Relaxed structures: Ca4RuO6

A uniaxial stress strained Ca4RuO6 along [0001]. Positive strain is tensile. Indices refer to the conventional cell of the ordered crystal (R-3c). The atoms and the rest of the lattice relaxed, so that the only stress is the imposed one.

Ca4RuO6 (R-3c), -0.8% uniaxial strain along [0001], spin-polarized, relaxed in r2SCAN (VASP):
{"group": "R-3c", "cell": {"a": 9.398, "c": 11.003}, "sites": [["Ca", "6a", 0, 0, 0.25], ["Ca", "18e", 0, 0.3592, 0.75], ["O", "36f", 0.033, 0.1915, 0.897], ["Ru", "6b", 0, 0, 0]]}

Ca4RuO6 (R-3c), -0.8% uniaxial strain along [0001], spin-polarized, relaxed in PBEsol (VASP):
{"group": "R-3c", "cell": {"a": 9.293, "c": 10.98}, "sites": [["Ca", "6a", 0, 0, 0.25], ["Ca", "18e", 0, 0.3606, 0.75], ["O", "36f", 0.0312, 0.191, 0.8964], ["Ru", "6b", 0, 0, 0]]}

Ca4RuO6 (R-3c), -1.6% uniaxial strain along [0001], spin-polarized, relaxed in r2SCAN (VASP):
{"group": "R-3c", "cell": {"a": 9.42, "c": 10.915}, "sites": [["Ca", "6a", 0, 0, 0.25], ["Ca", "18e", 0, 0.3588, 0.75], ["O", "36f", 0.0334, 0.1916, 0.8969], ["Ru", "6b", 0, 0, 0]]}

Ca4RuO6 (R-3c), -1.6% uniaxial strain along [0001], spin-polarized, relaxed in PBEsol (VASP):
{"group": "R-3c", "cell": {"a": 9.317, "c": 10.892}, "sites": [["Ca", "6a", 0, 0, 0.25], ["Ca", "18e", 0, 0.36, 0.75], ["O", "36f", 0.0317, 0.1912, 0.8964], ["Ru", "6b", 0, 0, 0]]}

Ca4RuO6 (R-3c), -2.4% uniaxial strain along [0001], spin-polarized, relaxed in r2SCAN (VASP):
{"group": "R-3c", "cell": {"a": 9.443, "c": 10.826}, "sites": [["Ca", "6a", 0, 0, 0.25], ["Ca", "18e", 0, 0.3583, 0.75], ["O", "36f", 0.0339, 0.1918, 0.8969], ["Ru", "6b", 0, 0, 0]]}

Ca4RuO6 (R-3c), -2.4% uniaxial strain along [0001], spin-polarized, relaxed in PBEsol (VASP):
{"group": "R-3c", "cell": {"a": 9.341, "c": 10.803}, "sites": [["Ca", "6a", 0, 0, 0.25], ["Ca", "18e", 0, 0.3594, 0.75], ["O", "36f", 0.0322, 0.1915, 0.8963], ["Ru", "6b", 0, 0, 0]]}

Ca4RuO6 (R-3c), -2.4% uniaxial strain along [0001], other dimensions held, spin-polarized, relaxed in r2SCAN (VASP):
{"group": "R-3c", "cell": {"a": 9.377, "c": 10.826}, "sites": [["Ca", "6a", 0, 0, 0.25], ["Ca", "18e", 0, 0.3597, 0.75], ["O", "36f", 0.0332, 0.1921, 0.8967], ["Ru", "6b", 0, 0, 0]]}

Ca4RuO6 (R-3c), -2.4% uniaxial strain along [0001], other dimensions held, spin-polarized, relaxed in PBEsol (VASP):
{"group": "R-3c", "cell": {"a": 9.269, "c": 10.803}, "sites": [["Ca", "6a", 0, 0, 0.25], ["Ca", "18e", 0, 0.361, 0.75], ["O", "36f", 0.0315, 0.1918, 0.8961], ["Ru", "6b", 0, 0, 0]]}
